Computed properties of Ta2Nb2Cr6CoNi (P2/m)

Ta2Nb2Cr6CoNi was derived from Nb2Cr3Co (R-3m) by making a 1 + 1 superlattice of Nb and Ta (11-20) planes ({110} on the underlying cubic axes), then replacing 50% of the Co by Ni in an ordered pattern.

How was it computed?
Our DFT code relaxed the cell in r2SCAN, with our DFT code's soft PAW datasets, plane waves to 500 eV, Gaussian smearing of 0.1 eV. A copy was also relaxed with the hybrid HSE06 (our DFT code) and PBEsol (our DFT code).

Computing times, on virtual CPUs of a shared AMD EPYC server
Method | k-points | One run
r2SCAN (our DFT code) | 6×7×5 | 1.7 min on 1 CPU
r2SCAN (VASP) | 6×7×5 | not given
PBEsol (our DFT code) | 6×7×5 | 64 s on 1 CPU
SCAN+rVV10 (VASP) | 6×7×5 | not given
r2SCAN+rVV10 (our DFT code) | 6×7×5 | 82 s on 1 CPU
HSEsol (our DFT code) | 6×7×5 | 1.7 min on 8 CPUs
HSE06 (our DFT code) | 6×7×5 | 1.8 min on 8 CPUs
One run is the wall time to compute the 12-atom cell from scratch, at fixed geometry with those k-points, plus any analysis of its bands, orbitals and charges, which differs between methods.

The properties listed below are for a state with no moment on Co, Cr or Ni. HSE06 tends to make a metal's bands too wide and its moments too large, so a GGA is often nearer to measurement. The density of states is a broadened average over interpolated bands, and can be 20% or more from the value at the Fermi level itself.

What does the calculation predict?
Formation energy (eV/atom): r2SCAN gives 0.078, HSE06 gives 0.566, PBEsol gives −0.097
Volume per atom (Å³): r2SCAN gives 13.36, HSE06 gives 13.20, PBEsol gives 13.15
Density of states within 0.4 eV of E_F (states/eV per atom): r2SCAN gives 1.21, HSE06 gives 0.80, PBEsol gives 1.25

It has no band gap in r2SCAN. It has none in HSEsol or HSE06 either.

What is known of its stability?
At 0 K, the machine-learned potential MACE-MPA-0 finds it unstable, with imaginary vibration at the zone centre (down to 30i cm⁻¹). In r2SCAN it is unstable against its elements.

Where are the atoms?
The crystal is monoclinic (P2/m). Its primitive cell in POSCAR format:
Ta2Nb2Cr6CoNi
1.0
-0.2866 4.9473 0
0 0 4.7278
6.8583 -0.027 0
Cr Ni Co Ta Nb
6 1 1 2 2
Direct
0.7501 0.2486 0.2528
0.2499 0.7514 0.7472
0.2499 0.2486 0.7472
0.7501 0.7514 0.2528
0.5 0 0
0 0.5 0.5
0 0 0
0.5 0.5 0.5
0.754 0 0.6236
0.246 0 0.3764
0.2554 0.5 0.1216
0.7446 0.5 0.8784